Relaxed structures: Mg2Au4AgZn

One point defect at a time was put into Mg2Au4AgZn: Au-on-Ag antisite; Ag-on-Au antisite; N interstitial. The perfect cell has 32 atoms. Its lattice was held, and the atoms relaxed.

Mg2Au4AgZn (P4/mmm), relaxed in r2SCAN:
{"group": "P4/mmm", "cell": {"a": 4.402, "c": 6.984}, "sites": [["Ag", "1b", 0, 0, 0.5], ["Au", "4i", 0, 0.5, 0.2358], ["Mg", "1a", 0, 0, 0], ["Mg", "1d", 0.5, 0.5, 0.5], ["Zn", "1c", 0.5, 0.5, 0]]}

Mg2Au4AgZn (P4/mmm), relaxed in PBEsol:
{"group": "P4/mmm", "cell": {"a": 4.365, "c": 6.958}, "sites": [["Ag", "1b", 0, 0, 0.5], ["Au", "4i", 0, 0.5, 0.2366], ["Mg", "1a", 0, 0, 0], ["Mg", "1d", 0.5, 0.5, 0.5], ["Zn", "1c", 0.5, 0.5, 0]]}

A neutral Au-on-Ag antisite in Mg2Au4AgZn (P4/mmm), 32-atom cell, relaxed in r2SCAN:
{"group": "I4/mmm", "cell": {"a": 8.805, "c": 13.969}, "sites": [["Ag", "2b", 0, 0, 0.5], ["Ag", "4c", 0, 0.5, 0], ["Au", "2a", 0, 0, 0], ["Au", "16n", 0, 0.2503, 0.3689], ["Au", "16n", 0, 0.2504, 0.1336], ["Mg", "4d", 0, 0.5, 0.25], ["Mg", "4e", 0, 0, 0.2514], ["Mg", "8h", 0.2474, 0.2474, 0], ["Zn", "8f", 0.25, 0.25, 0.25]]}

A neutral Au-on-Ag antisite in Mg2Au4AgZn (P4/mmm), 32-atom cell, relaxed in PBEsol:
{"group": "I4/mmm", "cell": {"a": 8.729, "c": 13.916}, "sites": [["Ag", "2b", 0, 0, 0.5], ["Ag", "4c", 0, 0.5, 0], ["Au", "2a", 0, 0, 0], ["Au", "16n", 0, 0.2501, 0.369], ["Au", "16n", 0, 0.2505, 0.1328], ["Mg", "4d", 0, 0.5, 0.25], ["Mg", "4e", 0, 0, 0.2509], ["Mg", "8h", 0.2482, 0.2482, 0], ["Zn", "8f", 0.25, 0.25, 0.25]]}

A neutral Ag-on-Au antisite in Mg2Au4AgZn (P4/mmm), 32-atom cell, relaxed in r2SCAN:
32
Lattice="0 8.8046 0 -8.8046 0 0 4.4023 4.4023 6.9844" pbc="T T T"
Zn -6.593 6.603 0.01
Zn -2.211 6.603 0.01
Au -4.402 2.201 1.645
Au -6.617 4.367 1.647
Au -2.187 4.367 1.647
Au -4.402 6.603 1.639
Au -6.617 8.84 1.647
Au -2.187 8.84 1.647
Ag 0 2.201 1.671
Au 0 6.603 1.655
Ag -4.402 4.423 3.491
Ag 0 4.4 3.486
Mg -6.592 6.603 3.483
Mg -2.213 6.603 3.483
Ag -4.402 8.784 3.491
Ag 0 8.807 3.486
Mg -6.565 11.006 3.52
Mg -2.239 11.006 3.52
Au -2.199 4.402 5.33
Au 2.199 4.402 5.33
Au 0 6.603 5.33
Au -2.199 8.805 5.33
Au 2.199 8.805 5.33
Au -4.402 11.006 5.339
Au 0 11.006 5.31
Au -4.402 6.603 5.397
Zn -2.187 6.603 6.967
Zn 2.187 6.603 6.967
Mg -4.402 8.831 6.974
Mg 0 8.811 6.982
Mg -4.402 13.18 6.974
Mg 0 13.201 6.982

A neutral Ag-on-Au antisite in Mg2Au4AgZn (P4/mmm), 32-atom cell, relaxed in PBEsol:
32
Lattice="0 8.7294 0 -8.7294 0 0 4.3647 4.3647 6.958" pbc="T T T"
Zn -6.538 6.547 0.007
Zn -2.191 6.547 0.007
Au -4.365 2.182 1.642
Au -6.557 4.339 1.646
Au -2.172 4.339 1.646
Au -4.365 6.547 1.642
Au -6.557 8.755 1.646
Au -2.172 8.755 1.646
Ag 0 2.182 1.667
Au 0 6.547 1.651
Ag -4.365 4.378 3.479
Ag 0 4.364 3.473
Mg -6.539 6.547 3.473
Mg -2.191 6.547 3.473
Ag -4.365 8.716 3.479
Ag 0 8.73 3.473
Mg -6.518 10.912 3.499
Mg -2.212 10.912 3.499
Au -2.18 4.365 5.306
Au 2.18 4.365 5.306
Au 0 6.547 5.307
Au -2.18 8.729 5.306
Au 2.18 8.729 5.306
Au -4.365 10.912 5.316
Au 0 10.912 5.288
Au -4.365 6.547 5.354
Zn -2.173 6.547 6.946
Zn 2.173 6.547 6.946
Mg -4.365 8.747 6.951
Mg 0 8.735 6.956
Mg -4.365 13.077 6.951
Mg 0 13.088 6.956

A neutral N interstitial in Mg2Au4AgZn (P4/mmm), 32-atom cell, relaxed in r2SCAN:
{"group": "Immm", "cell": {"a": 8.805, "b": 8.805, "c": 13.969}, "sites": [["Ag", "4e", 0.238, 0.5, 0.5], ["Ag", "4f", 0.2413, 0, 0.5], ["Au", "4i", 0, 0, 0.119], ["Au", "4i", 0, 0, 0.3705], ["Au", "4j", 0, 0.5, 0.1573], ["Au", "4j", 0, 0.5, 0.3612], ["Au", "16o", 0.2481, 0.2503, 0.3677], ["Mg", "4g", 0, 0.2643, 0], ["Mg", "4h", 0, 0.2556, 0.5], ["Mg", "8m", 0.2378, 0, 0.2462], ["N", "2d", 0, 0.5, 0], ["Zn", "8l", 0, 0.2387, 0.2492]]}

A neutral N interstitial in Mg2Au4AgZn (P4/mmm), 32-atom cell, relaxed in PBEsol:
{"group": "Immm", "cell": {"a": 8.729, "b": 8.729, "c": 13.916}, "sites": [["Ag", "4e", 0.2379, 0.5, 0.5], ["Ag", "4f", 0.2436, 0, 0.5], ["Au", "4i", 0, 0, 0.1193], ["Au", "4i", 0, 0, 0.3723], ["Au", "4j", 0, 0.5, 0.156], ["Au", "4j", 0, 0.5, 0.3605], ["Au", "16o", 0.2488, 0.2504, 0.3681], ["Mg", "4g", 0, 0.2614, 0], ["Mg", "4h", 0, 0.2564, 0.5], ["Mg", "8m", 0.2374, 0, 0.2469], ["N", "2d", 0, 0.5, 0], ["Zn", "8l", 0, 0.2388, 0.2501]]}
